Relaxed structures: Cd4Hg2Se2TeS3

Hydrostatic pressure was applied to Cd4Hg2Se2TeS3. The atoms and the lattice relaxed at each pressure.

Cd4Hg2Se2TeS3 (C2), relaxed in r2SCAN+rVV10:
{"group": "C2", "cell": {"a": 6.076, "b": 18.068, "c": 6.069, "beta": 90.01}, "sites": [["Cd", "4c", 0.2351, 0.4176, 0.7723], ["Cd", "4c", 0.2387, 0.2433, 0.2303], ["Hg", "4c", 0.2492, 0.0889, 0.7371], ["S", "2a", 0, 0.3298, 0], ["S", "2a", 0, 0.6646, 0], ["S", "2b", 0, 0.1698, 0.5], ["Se", "2a", 0, 0.0046, 0], ["Se", "2b", 0, 0.5001, 0.5], ["Te", "2b", 0, 0.8314, 0.5]]}

Cd4Hg2Se2TeS3 (C2), at 2 GPa, relaxed in HSE06:
{"group": "C2", "cell": {"a": 6.036, "b": 17.987, "c": 6.034, "beta": 90.06}, "sites": [["Cd", "4c", 0.2348, 0.4176, 0.7714], ["Cd", "4c", 0.2383, 0.2434, 0.2313], ["Hg", "4c", 0.2493, 0.0887, 0.7389], ["S", "2a", 0, 0.33, 0], ["S", "2a", 0, 0.6648, 0], ["S", "2b", 0, 0.1692, 0.5], ["Se", "2a", 0, 0.0046, 0], ["Se", "2b", 0, 0.5007, 0.5], ["Te", "2b", 0, 0.8315, 0.5]]}

Cd4Hg2Se2TeS3 (C2), at 2 GPa, relaxed in PBEsol:
{"group": "C2", "cell": {"a": 5.982, "b": 17.807, "c": 5.98, "beta": 90.02}, "sites": [["Cd", "4c", 0.2347, 0.9174, 0.273], ["Cd", "4c", 0.2392, 0.7434, 0.7302], ["Hg", "4c", 0.2491, 0.5891, 0.237], ["S", "2a", 0, 0.6702, 0], ["S", "2b", 0, 0.1644, 0.5], ["S", "2b", 0, 0.8296, 0.5], ["Se", "2a", 0, 0.9998, 0], ["Se", "2b", 0, 0.5046, 0.5], ["Te", "2a", 0, 0.3316, 0]]}

Cd4Hg2Se2TeS3 (C2), at 2 GPa, relaxed in r2SCAN:
{"group": "C2", "cell": {"a": 6.041, "b": 17.949, "c": 6.032, "beta": 90.01}, "sites": [["Cd", "4c", 0.2352, 0.4176, 0.7729], ["Cd", "4c", 0.2392, 0.2433, 0.2298], ["Hg", "4c", 0.2491, 0.0889, 0.7362], ["S", "2a", 0, 0.3297, 0], ["S", "2a", 0, 0.6644, 0], ["S", "2b", 0, 0.1702, 0.5], ["Se", "2a", 0, 0.0048, 0], ["Se", "2b", 0, 0.4998, 0.5], ["Te", "2b", 0, 0.8314, 0.5]]}

Cd4Hg2Se2TeS3 (C2), at 2 GPa, relaxed in r2SCAN+rVV10:
{"group": "C2", "cell": {"a": 6.015, "b": 17.841, "c": 6.003, "beta": 90.02}, "sites": [["Cd", "4c", 0.2354, 0.4177, 0.7741], ["Cd", "4c", 0.2401, 0.2432, 0.2289], ["Hg", "4c", 0.2488, 0.089, 0.7344], ["S", "2a", 0, 0.3296, 0], ["S", "2a", 0, 0.6637, 0], ["S", "2b", 0, 0.1707, 0.5], ["Se", "2a", 0, 0.0052, 0], ["Se", "2b", 0, 0.4995, 0.5], ["Te", "2b", 0, 0.8316, 0.5]]}

Cd4Hg2Se2TeS3 (C2), at 4 GPa, relaxed in HSE06:
{"group": "C2", "cell": {"a": 5.979, "b": 17.786, "c": 5.974, "beta": 90.07}, "sites": [["Cd", "4c", 0.235, 0.9176, 0.2729], ["Cd", "4c", 0.2393, 0.7433, 0.7303], ["Hg", "4c", 0.2491, 0.5888, 0.2369], ["S", "2a", 0, 0.6699, 0], ["S", "2b", 0, 0.1641, 0.5], ["S", "2b", 0, 0.8297, 0.5], ["Se", "2a", 0, 0.0002, 0], ["Se", "2b", 0, 0.505, 0.5], ["Te", "2a", 0, 0.3317, 0]]}

Cd4Hg2Se2TeS3 (C2), at 4 GPa, relaxed in PBEsol:
{"group": "C2", "cell": {"a": 5.929, "b": 17.602, "c": 5.922, "beta": 90.03}, "sites": [["Cd", "4c", 0.2349, 0.9174, 0.2753], ["Cd", "4c", 0.2413, 0.7432, 0.7286], ["Hg", "4c", 0.2484, 0.5892, 0.2334], ["S", "2a", 0, 0.6714, 0], ["S", "2b", 0, 0.1632, 0.5], ["S", "2b", 0, 0.8292, 0.5], ["Se", "2a", 0, 0.9991, 0], ["Se", "2b", 0, 0.5054, 0.5], ["Te", "2a", 0, 0.3319, 0]]}

Cd4Hg2Se2TeS3 (C2), at 4 GPa, relaxed in r2SCAN:
{"group": "C2", "cell": {"a": 5.99, "b": 17.734, "c": 5.971, "beta": 90.03}, "sites": [["Cd", "4c", 0.2354, 0.4176, 0.7751], ["Cd", "4c", 0.2413, 0.2431, 0.2281], ["Hg", "4c", 0.2482, 0.0891, 0.7326], ["S", "2a", 0, 0.3294, 0], ["S", "2a", 0, 0.6631, 0], ["S", "2b", 0, 0.1714, 0.5], ["Se", "2a", 0, 0.0055, 0], ["Se", "2b", 0, 0.4992, 0.5], ["Te", "2b", 0, 0.8318, 0.5]]}

Cd4Hg2Se2TeS3 (C2), at 4 GPa, relaxed in r2SCAN+rVV10:
{"group": "C2", "cell": {"a": 5.974, "b": 17.611, "c": 5.942, "beta": 90.05}, "sites": [["Cd", "4c", 0.2354, 0.4177, 0.7771], ["Cd", "4c", 0.2441, 0.2429, 0.2261], ["Hg", "4c", 0.2467, 0.0892, 0.7285], ["S", "2a", 0, 0.3289, 0], ["S", "2a", 0, 0.6616, 0], ["S", "2b", 0, 0.1729, 0.5], ["Se", "2a", 0, 0.0062, 0], ["Se", "2b", 0, 0.4986, 0.5], ["Te", "2b", 0, 0.8322, 0.5]]}

Cd4Hg2Se2TeS3 (C2), at 6 GPa, relaxed in HSE06:
{"group": "C2", "cell": {"a": 5.933, "b": 17.598, "c": 5.92, "beta": 90.1}, "sites": [["Cd", "4c", 0.2346, 0.4176, 0.7747], ["Cd", "4c", 0.2415, 0.2431, 0.2289], ["Hg", "4c", 0.2479, 0.0889, 0.7341], ["S", "2a", 0, 0.3293, 0], ["S", "2a", 0, 0.6631, 0], ["S", "2b", 0, 0.171, 0.5], ["Se", "2a", 0, 0.0055, 0], ["Se", "2b", 0, 0.4997, 0.5], ["Te", "2b", 0, 0.8321, 0.5]]}

Cd4Hg2Se2TeS3 (C2), at 6 GPa, relaxed in PBEsol:
{"group": "C2", "cell": {"a": 5.891, "b": 17.384, "c": 5.871, "beta": 90.07}, "sites": [["Cd", "4c", 0.2341, 0.9175, 0.2788], ["Cd", "4c", 0.2469, 0.7429, 0.7254], ["Hg", "4c", 0.245, 0.5894, 0.2268], ["S", "2a", 0, 0.6742, 0], ["S", "2b", 0, 0.1606, 0.5], ["S", "2b", 0, 0.8282, 0.5], ["Se", "2a", 0, 0.9983, 0], ["Se", "2b", 0, 0.5063, 0.5], ["Te", "2a", 0, 0.3329, 0]]}

Cd4Hg2Se2TeS3 (C2), at 6 GPa, relaxed in r2SCAN:
{"group": "C2", "cell": {"a": 5.952, "b": 17.494, "c": 5.92, "beta": 90.12}, "sites": [["Cd", "4c", 0.2299, 0.9176, 0.2766], ["Cd", "4c", 0.2498, 0.2427, 0.2754], ["Hg", "4c", 0.2392, 0.5892, 0.2275], ["S", "2a", 0, 0.6753, 0], ["S", "2b", 0, 0.1594, 0.5], ["S", "2b", 0, 0.8276, 0.5], ["Se", "2a", 0, 0.0002, 0], ["Se", "2b", 0, 0.5047, 0.5], ["Te", "2a", 0, 0.3336, 0]]}
